Relaxed structures: TiFeO3

A uniaxial stress strained TiFeO3 along [0001]. Positive strain is tensile. The atoms and the rest of the lattice relaxed, so that the only stress is the imposed one.

TiFeO3 (R3c), +0.8% uniaxial strain along [0001], spin-polarized, relaxed in PBE (Quantum ESPRESSO):
{"group": "R3c", "cell": {"a": 5.101, "c": 13.931}, "sites": [["Fe", "6a", 0, 0, 0.4952], ["O", "18b", 0.009, 0.3633, 0.0622], ["Ti", "6a", 0, 0, 0.2951]]}

TiFeO3 (R3c), +1.6% uniaxial strain along [0001], spin-polarized, relaxed in PBE (Quantum ESPRESSO):
{"group": "R3c", "cell": {"a": 5.088, "c": 14.041}, "sites": [["Fe", "6a", 0, 0, 0.0048], ["O", "18b", 0.0301, 0.3426, 0.2711], ["Ti", "6a", 0, 0, 0.205]]}

TiFeO3 (R3c), +2.4% uniaxial strain along [0001], spin-polarized, relaxed in PBE (Quantum ESPRESSO):
{"group": "R3c", "cell": {"a": 5.075, "c": 14.152}, "sites": [["Fe", "6a", 0, 0, 0.4952], ["O", "18b", 0.0094, 0.3635, 0.0623], ["Ti", "6a", 0, 0, 0.2948]]}

TiFeO3 (R3c), +2.4% uniaxial strain along [0001], other dimensions held, spin-polarized, relaxed in PBE (Quantum ESPRESSO):
{"group": "R3c", "cell": {"a": 5.115, "c": 14.152}, "sites": [["Fe", "6a", 0, 0, 0.0047], ["O", "18b", 0.0313, 0.3422, 0.2708], ["Ti", "6a", 0, 0, 0.2058]]}
